Relaxed structures: ScAlO3

A uniaxial stress strained ScAlO3 along [010]. Positive strain is tensile. Indices refer to the conventional cell of the ordered crystal (C2/m). The atoms and the rest of the lattice relaxed, so that the only stress is the imposed one.

ScAlO3 (C2/m), -1% uniaxial strain along [010], relaxed in PBE (VASP):
{"group": "C2/m", "cell": {"a": 11.065, "b": 2.993, "c": 6.639, "beta": 105.28}, "sites": [["Al", "4i", 0.1591, 0.5, 0.3451], ["O", "4i", 0.007, 0.5, 0.7836], ["O", "4i", 0.1606, 0, 0.5227], ["O", "4i", 0.2089, 0, 0.1557], ["Sc", "4i", 0.1287, 0, 0.8258]]}

ScAlO3 (C2/m), -2% uniaxial strain along [010], relaxed in PBE (VASP):
{"group": "C2/m", "cell": {"a": 11.094, "b": 2.962, "c": 6.641, "beta": 105.12}, "sites": [["Al", "4i", 0.1592, 0.5, 0.3442], ["O", "4i", 0.0065, 0.5, 0.7839], ["O", "4i", 0.1604, 0, 0.523], ["O", "4i", 0.2086, 0, 0.1559], ["Sc", "4i", 0.1287, 0, 0.8255]]}

ScAlO3 (C2/m), -3% uniaxial strain along [010], relaxed in PBE (VASP):
{"group": "C2/m", "cell": {"a": 11.125, "b": 2.932, "c": 6.644, "beta": 104.98}, "sites": [["Al", "4i", 0.1593, 0.5, 0.3434], ["O", "4i", 0.0061, 0.5, 0.7842], ["O", "4i", 0.1603, 0, 0.5233], ["O", "4i", 0.2083, 0, 0.1561], ["Sc", "4i", 0.1287, 0, 0.8251]]}

ScAlO3 (C2/m), -3% uniaxial strain along [010], other dimensions held, relaxed in PBE (VASP):
{"group": "C2/m", "cell": {"a": 11.035, "b": 2.932, "c": 6.636, "beta": 105.42}, "sites": [["Al", "4i", 0.1595, 0.5, 0.3431], ["O", "4i", 0.0063, 0.5, 0.7862], ["O", "4i", 0.1596, 0, 0.5224], ["O", "4i", 0.2086, 0, 0.1562], ["Sc", "4i", 0.129, 0, 0.8251]]}
